La6ZrNbBi10 (P-31m)

This crystal was built from La3TiBi5 (P63/mcm) by replacing 50% of the Ti by Nb in an ordered pattern, then replacing Ti by Zr.

We optimised the atoms and lattice with plane-wave r2SCAN in VASP, keeping the symmetry. For comparison we relaxed it with PBEsol (VASP) and the machine-learned potential PET-OMAD-S.

Computing times, on virtual CPUs of a shared Intel Xeon server
Method | k-points | One run
r2SCAN (VASP) | 4×4×5 | 6.7 min on 16 CPUs
PBEsol (VASP) | 4×4×5 | 3.1 min on 16 CPUs
PET-OMAD-S | n/a | under 1 s on 1 CPU
One run is the wall time to compute the 18-atom cell from scratch, at fixed geometry with those k-points, plus any analysis of its bands, orbitals and charges, which differs between methods.

The density of states is a broadened average over interpolated bands, and can be 20% or more from the value at the Fermi level itself.

The crystal is trigonal (P-31m). Its primitive cell in extended XYZ format, in Å:
18
Lattice="-4.9399 8.5561 0 -4.9399 -8.5561 0 0 0 6.4756" pbc="T T T"
Nb 0 0 0
Zr 0 0 3.238
La -1.88 3.256 1.625
La -3.06 5.3 4.851
La -3.759 0 4.851
La -6.12 0 1.625
La -1.88 -3.256 1.625
La -3.06 -5.3 4.851
Bi -4.94 -2.852 0
Bi -4.94 2.852 0
Bi -4.94 2.852 3.238
Bi -4.94 -2.852 3.238
Bi -3.667 6.352 1.583
Bi -1.273 2.204 4.892
Bi -7.334 0 4.892
Bi -2.545 0 1.583
Bi -3.667 -6.352 1.583
Bi -1.273 -2.204 4.892

Method | Formation energy (eV/atom) | Volume per atom (Å³) | Bulk modulus (GPa) | Density of states within 0.4 eV of E_F (states/eV per atom)
r2SCAN | −0.923 | 30.41 | n/a | 0.44
PBEsol | −0.819 | 28.99 | n/a | 0.51
PET-OMAD-S | −0.744 | 29.15 | 54 | n/a

It has no band gap in r2SCAN. PBEsol in the program GPAW has no result, as it didn't converge within the allowed steps.

At 0 K, PET-OMAD-S finds no imaginary vibration in a supercell of 36 atoms.